Relaxed structures: WSeS

One point defect at a time was put into WSeS: S vacancy; W-on-S antisite; W vacancy (next to 6 Se). The perfect cell has 24 atoms. Its lattice was held, and the atoms relaxed.

WSeS (P-6m2), relaxed in r2SCAN+rVV10 (VASP):
{"group": "P-6m2", "cell": {"a": 3.236, "c": 12.832}, "sites": [["S", "2g", 0, 0, 0.3798], ["Se", "2i", "2/3", "1/3", 0.1319], ["W", "1a", 0, 0, 0], ["W", "1f", "2/3", "1/3", 0.5]]}

A neutral S vacancy in WSeS (P-6m2), 24-atom cell, relaxed in r2SCAN+rVV10 (VASP):
{"group": "P3m1", "cell": {"a": 6.473, "c": 12.832}, "sites": [["S", "1a", 0, 0, 0.3692], ["S", "3d", 0.0056, 0.5028, 0.3687], ["S", "3d", 0.5011, 0.0021, 0.1296], ["Se", "1c", "2/3", "1/3", 0.619], ["Se", "1c", "2/3", "1/3", 0.8828], ["Se", "3d", 0.1664, 0.3328, 0.8829], ["Se", "3d", 0.1667, 0.3335, 0.6189], ["W", "1a", 0, 0, 0.7507], ["W", "1c", "2/3", "1/3", 0.2494], ["W", "3d", 0.0001, 0.5, 0.751], ["W", "3d", 0.1633, 0.3266, 0.2491]]}

A neutral S vacancy in WSeS (P-6m2), 24-atom cell, relaxed in rev-vdW-DF2 (VASP):
{"group": "P3m1", "cell": {"a": 6.467, "c": 12.753}, "sites": [["S", "1a", 0, 0, 0.3716], ["S", "3d", 0.0059, 0.5029, 0.3704], ["S", "3d", 0.5011, 0.0021, 0.1279], ["Se", "1c", "2/3", "1/3", 0.6164], ["Se", "1c", "2/3", "1/3", 0.885], ["Se", "3d", 0.1664, 0.3328, 0.8851], ["Se", "3d", 0.1668, 0.3335, 0.6163], ["W", "1a", 0, 0, 0.7505], ["W", "1c", "2/3", "1/3", 0.2495], ["W", "3d", 0.0001, 0.5001, 0.7508], ["W", "3d", 0.1629, 0.3258, 0.2491]]}

A neutral W-on-S antisite in WSeS (P-6m2), 24-atom cell, spin-polarized, relaxed in r2SCAN+rVV10 (VASP):
{"group": "P3m1", "cell": {"a": 6.473, "c": 12.832}, "sites": [["S", "1a", 0, 0, 0.3666], ["S", "3d", 0.5008, 0.0016, 0.3664], ["S", "3d", 0.5024, 0.0049, 0.1255], ["Se", "1c", "2/3", "1/3", 0.624], ["Se", "1c", "2/3", "1/3", 0.8889], ["Se", "3d", 0.1654, 0.3308, 0.8888], ["Se", "3d", 0.1672, 0.3344, 0.624], ["W", "1a", 0, 0, 0.0969], ["W", "1a", 0, 0, 0.7551], ["W", "1c", "2/3", "1/3", 0.2466], ["W", "3d", 0.164, 0.3279, 0.2458], ["W", "3d", 0.5006, 0.0012, 0.7568]]}

A neutral W vacancy (next to 6 Se) in WSeS (P-6m2), 24-atom cell, spin-polarized, relaxed in r2SCAN+rVV10 (VASP):
{"group": "P-6m2", "cell": {"a": 6.473, "c": 12.832}, "sites": [["S", "2g", 0, 0, 0.12], ["S", "6n", 0.5, 0, 0.1203], ["Se", "2i", "2/3", "1/3", 0.3741], ["Se", "6n", 0.164, 0.3281, 0.3681], ["W", "1e", "2/3", "1/3", 0], ["W", "3j", 0.1667, 0.3335, 0], ["W", "3k", 0.0159, 0.5079, 0.5]]}

A neutral W vacancy (next to 6 Se) in WSeS (P-6m2), 24-atom cell, spin-polarized, relaxed in rev-vdW-DF2 (VASP) (doubtful):
{"group": "P-6m2", "cell": {"a": 6.467, "c": 12.753}, "sites": [["S", "2i", "2/3", "1/3", 0.122], ["S", "6n", 0.1666, 0.3333, 0.1222], ["Se", "2h", "1/3", "2/3", 0.3667], ["Se", "6n", 0.3437, 0.1719, 0.3687], ["W", "1c", "1/3", "2/3", 0], ["W", "3j", 0.3333, 0.1667, 0], ["W", "3k", 0.1665, 0.3331, 0.5]]}
